Relaxed structures: In3AlP2Sb2

In In3AlP2Sb2, every Al atom was replaced by B or Ga. Each began in the structure of In3AlP2Sb2, and the atoms and the lattice relaxed within its symmetry.

In3AlP2Sb2 (Pmm2), relaxed in optPBE-vdW (VASP):
{"group": "Pmm2", "cell": {"a": 4.359, "b": 4.412, "c": 12.438}, "sites": [["Al", "1d", 0.5, 0.5, 0.7237], ["In", "1a", 0, 0, 0.5094], ["In", "1a", 0, 0, 0.9916], ["In", "1d", 0.5, 0.5, 0.2769], ["P", "1b", 0, 0.5, 0.6262], ["P", "1c", 0.5, 0, 0.3924], ["Sb", "1b", 0, 0.5, 0.1327], ["Sb", "1c", 0.5, 0, 0.8471]]}

In3AlP2Sb2 (Pmm2), relaxed in rSCAN (VASP):
{"group": "Pmm2", "cell": {"a": 4.312, "b": 4.347, "c": 12.23}, "sites": [["Al", "1d", 0.5, 0.5, 0.7237], ["In", "1a", 0, 0, 0.5089], ["In", "1a", 0, 0, 0.9917], ["In", "1d", 0.5, 0.5, 0.2765], ["P", "1b", 0, 0.5, 0.6257], ["P", "1c", 0.5, 0, 0.3924], ["Sb", "1b", 0, 0.5, 0.1331], ["Sb", "1c", 0.5, 0, 0.848]]}

In3AlP2Sb2 (Pmm2), relaxed in HISS+SOC (our DFT code):
{"group": "Pmm2", "cell": {"a": 4.281, "b": 4.312, "c": 12.173}, "sites": [["Al", "1d", 0.5, 0.5, 0.7244], ["In", "1a", 0, 0, 0.5082], ["In", "1a", 0, 0, 0.9923], ["In", "1d", 0.5, 0.5, 0.2759], ["P", "1b", 0, 0.5, 0.625], ["P", "1c", 0.5, 0, 0.3916], ["Sb", "1b", 0, 0.5, 0.1332], ["Sb", "1c", 0.5, 0, 0.8494]]}

In3AlP2Sb2 (Pmm2), relaxed in vdW-DF-C09 (SIESTA):
{"group": "Pmm2", "cell": {"a": 4.327, "b": 4.36, "c": 12.225}, "sites": [["Al", "1d", 0.5, 0.5, 0.7242], ["In", "1a", 0, 0, 0.5089], ["In", "1a", 0, 0, 0.9917], ["In", "1d", 0.5, 0.5, 0.2759], ["P", "1b", 0, 0.5, 0.6261], ["P", "1c", 0.5, 0, 0.392], ["Sb", "1b", 0, 0.5, 0.133], ["Sb", "1c", 0.5, 0, 0.8483]]}

In3BP2Sb2 (Pmm2), unstable to distortion according to a learned potential, relaxed in PBEsol (our DFT code):
{"group": "Pmm2", "cell": {"a": 3.992, "b": 4.144, "c": 12.232}, "sites": [["B", "1d", 0.5, 0.5, 0.7225], ["In", "1a", 0, 0, 0.5283], ["In", "1a", 0, 0, 0.9766], ["In", "1d", 0.5, 0.5, 0.2815], ["P", "1b", 0, 0.5, 0.6493], ["P", "1c", 0.5, 0, 0.3997], ["Sb", "1b", 0, 0.5, 0.1224], ["Sb", "1c", 0.5, 0, 0.8198]]}

In3BP2Sb2 (Pmm2), unstable to distortion according to a learned potential, relaxed in optPBE-vdW (VASP):
{"group": "Pmm2", "cell": {"a": 4.088, "b": 4.211, "c": 12.485}, "sites": [["B", "1d", 0.5, 0.5, 0.7228], ["In", "1a", 0, 0, 0.5269], ["In", "1a", 0, 0, 0.9771], ["In", "1d", 0.5, 0.5, 0.281], ["P", "1b", 0, 0.5, 0.6481], ["P", "1c", 0.5, 0, 0.3997], ["Sb", "1b", 0, 0.5, 0.1231], ["Sb", "1c", 0.5, 0, 0.8214]]}

In3GaP2Sb2 (Pmm2), relaxed in PBEsol (our DFT code):
{"group": "Pmm2", "cell": {"a": 4.29, "b": 4.324, "c": 12.204}, "sites": [["Ga", "1d", 0.5, 0.5, 0.7247], ["In", "1a", 0, 0, 0.5087], ["In", "1a", 0, 0, 0.992], ["In", "1d", 0.5, 0.5, 0.2769], ["P", "1b", 0, 0.5, 0.6244], ["P", "1c", 0.5, 0, 0.392], ["Sb", "1b", 0, 0.5, 0.133], ["Sb", "1c", 0.5, 0, 0.8482]]}

In3GaP2Sb2 (Pmm2), relaxed in optPBE-vdW (VASP):
{"group": "Pmm2", "cell": {"a": 4.375, "b": 4.406, "c": 12.46}, "sites": [["Ga", "1d", 0.5, 0.5, 0.7249], ["In", "1a", 0, 0, 0.5084], ["In", "1a", 0, 0, 0.9922], ["In", "1d", 0.5, 0.5, 0.2768], ["P", "1b", 0, 0.5, 0.6239], ["P", "1c", 0.5, 0, 0.3921], ["Sb", "1b", 0, 0.5, 0.1332], ["Sb", "1c", 0.5, 0, 0.8485]]}

In3GaP2Sb2 (Pmm2), relaxed in rSCAN (VASP):
{"group": "Pmm2", "cell": {"a": 4.31, "b": 4.334, "c": 12.253}, "sites": [["Ga", "1d", 0.5, 0.5, 0.7251], ["In", "1a", 0, 0, 0.5085], ["In", "1a", 0, 0, 0.9917], ["In", "1d", 0.5, 0.5, 0.2766], ["P", "1b", 0, 0.5, 0.6243], ["P", "1c", 0.5, 0, 0.3921], ["Sb", "1b", 0, 0.5, 0.1331], ["Sb", "1c", 0.5, 0, 0.8485]]}

In3GaP2Sb2 (Pmm2), relaxed in HISS+SOC (our DFT code):
{"group": "Pmm2", "cell": {"a": 4.276, "b": 4.3, "c": 12.199}, "sites": [["Ga", "1d", 0.5, 0.5, 0.7256], ["In", "1a", 0, 0, 0.5081], ["In", "1a", 0, 0, 0.9922], ["In", "1d", 0.5, 0.5, 0.2759], ["P", "1b", 0, 0.5, 0.6242], ["P", "1c", 0.5, 0, 0.3915], ["Sb", "1b", 0, 0.5, 0.133], ["Sb", "1c", 0.5, 0, 0.8493]]}

In3GaP2Sb2 (Pmm2), relaxed in vdW-DF-C09 (SIESTA):
{"group": "Pmm2", "cell": {"a": 4.324, "b": 4.356, "c": 12.276}, "sites": [["Ga", "1d", 0.5, 0.5, 0.7252], ["In", "1a", 0, 0, 0.5085], ["In", "1a", 0, 0, 0.9922], ["In", "1d", 0.5, 0.5, 0.2763], ["P", "1b", 0, 0.5, 0.6243], ["P", "1c", 0.5, 0, 0.3917], ["Sb", "1b", 0, 0.5, 0.133], ["Sb", "1c", 0.5, 0, 0.8488]]}
